Relaxed structures: Cu8SbAs3

In Cu8SbAs3, every Cu atom was replaced by Ag or Au. Each began in the structure of Cu8SbAs3, and the atoms and the lattice relaxed within its symmetry.

Ag8SbAs3 (Amm2), held on the lattice of Cu8SbAs3, relaxed in PBE (VASP):
{"group": "Amm2", "cell": {"a": 3.863, "b": 7.774, "c": 12.017}, "sites": [["Ag", "2a", 0, 0, 0.1033], ["Ag", "2a", 0, 0, 0.5902], ["Ag", "2b", 0.5, 0, 0.251], ["Ag", "2b", 0.5, 0, 0.7454], ["Ag", "4d", 0, 0.2477, 0.7482], ["Ag", "4e", 0.5, 0.2423, 0.4059], ["As", "2a", 0, 0, 0.3938], ["As", "4e", 0.5, 0.2485, 0.1032], ["Sb", "2a", 0, 0, 0.9016]]}
